Li8SnSiO8 (Amm2)

Li8SnSiO8 was derived from Li4GeO4 (Cmcm) by replacing 50% of the Ge by Sn in an ordered pattern, then replacing Ge by Si.

The geometry is from HSE06 (VASP, 520 eV cutoff) under symmetry constraints. Single-point runs followed with G0W0@r2SCAN (VASP). Values from r2SCAN (VASP) follow a separate relaxation.

Computing times, on virtual CPUs of a shared AMD EPYC server
Method | k-points | One run
HSE06 (VASP) | 3×3×3 | 11 min on 16 CPUs
r2SCAN (VASP) | 4×4×4 | 5 min on 2 CPUs
mBJ (VASP) | 4×4×4 | 5 min on 1 CPU
DD-RSH-CAM (VASP) | 3×3×2 | 4.7 min on 12 CPUs
G0W0@r2SCAN (VASP) | 3×3×2 | 12 min on 16 CPUs
evGW0@PBEsol (VASP) | 2×2×2 | 8.9 min on 16 CPUs
G0W0+BSE (VASP) | 4×4×4 | 24 min on 16 CPUs
One run is the wall time to compute the 18-atom cell from scratch, at fixed geometry with those k-points, plus any analysis of its bands, orbitals and charges, which differs between methods. One run of DD-RSH-CAM (VASP) leaves out the run for its permittivity. Semilocal runs correct the energies, forces and stresses of HSE06 (VASP) for a coarse k-mesh, and a single run's time leaves them out. The time of a method with +BSE in its name includes its semilocal bands and screening, but not the run whose gap it borrows.

The G0W0@r2SCAN gap is rough, as its basis and k-mesh aren't fully converged. The HSE06 k-mesh is coarse, which can put its gap about 0.05 eV off.

The crystal is orthorhombic (Amm2). Its primitive cell in POSCAR format:
Li8SnSiO8
1.0
3.9187 3.6467 0
3.9187 -3.6467 0
0 0 -6.1123
Li O Sn Si
8 8 1 1
Direct
0.8805 0.4094 0.75
0.1262 0.5804 0.25
0.8374 0.8416 0.0147
0.1584 0.1626 0.4853
0.1584 0.1626 0.0147
0.8374 0.8416 0.4853
0.4196 0.8738 0.25
0.5906 0.1195 0.75
0.7175 0.6385 0.25
0.257 0.3089 0.75
0.7858 0.2142 0.0248
0.1953 0.8047 0.4848
0.7858 0.2142 0.4752
0.1953 0.8047 0.0152
0.3615 0.2825 0.25
0.6911 0.743 0.75
0.3434 0.6566 0.75
0.659 0.341 0.25

Band gap (eV): HSE06 gives 5.30, G0W0@r2SCAN gives 6.42, r2SCAN gives 4.09
Formation energy (eV/atom): HSE06 gives −2.202, r2SCAN gives −2.324
Volume per atom (Å³): HSE06 gives 9.71, r2SCAN gives 9.67
Harmonic-mean electron mass (m_e): HSE06 gives 0.654, r2SCAN gives 0.692

In HSE06 the gap is direct; the valence edge is mainly O p. The self-consistent evGW0@PBEsol in the program VASP gives a band gap of 6.46 eV. Excitons were added by the Bethe-Salpeter equation (G0W0+BSE, in VASP), on r2SCAN bands moved rigidly to the gap of G0W0@r2SCAN. In tests, such excitons' binding energies lay 10 to 90% above those of published calculations. The ions are held still. In a polar crystal their screening weakens the real binding, at times severalfold if it is well under 1 eV. The equation's k-mesh and limited bands can put its refractive index 5% off, or 10% near the absorption edge. Too narrow a borrowed gap puts the excitons too low by as much, and an index too high. In G0W0+BSE, the lowest direct exciton's binding energy is 1.40 eV, the lowest bright exciton's energy is 5.15 eV and the mean refractive index at 589 nm is 1.70. The binding energy counts from the smallest direct gap, and that exciton is dark or weak.

At 0 K, the machine-learned potential MACE-MPA-0 finds no imaginary vibration in a supercell of 72 atoms.